Relaxed structures: NiSi

Films of NiSi were cut with (001), (010), (100) or (110) faces. Each has the bulk's composition, and bare surfaces. The in-plane lattice was held at the bulk's, and all atoms relaxed.

The (001) surface of NiSi (Pmmn), 9.4 Å film, relaxed in r2SCAN (VASP):
8
Lattice="2.9481 0 0 0 3.2839 0 0 0 20.8798" pbc="T T F"
Si 0 0 6.513
Ni 1.474 1.642 7.346
Ni 0 0 8.847
Si 1.474 1.642 9.687
Si 0 0 11.192
Ni 1.474 1.642 12.033
Ni 0 0 13.534
Si 1.474 1.642 14.367

The (110) surface of NiSi (Pmmn), 8.8 Å film, relaxed in r2SCAN (VASP):
16
Lattice="4.6707 0 0 0 4.4131 0 0 0 19.5747" pbc="T T F"
Si 0.745 0.429 6.447
Si 3.926 2.636 6.447
Ni 3.071 0.432 6.543
Ni 1.6 2.638 6.543
Si 3.944 0.478 8.647
Si 0.727 2.685 8.647
Ni 1.583 0.472 8.73
Ni 3.088 2.679 8.73
Ni 3.088 0.715 10.844
Ni 1.583 2.921 10.844
Si 0.727 0.709 10.928
Si 3.944 2.915 10.928
Ni 1.6 0.755 13.032
Ni 3.071 2.962 13.032
Si 3.926 0.758 13.128
Si 0.745 2.965 13.128
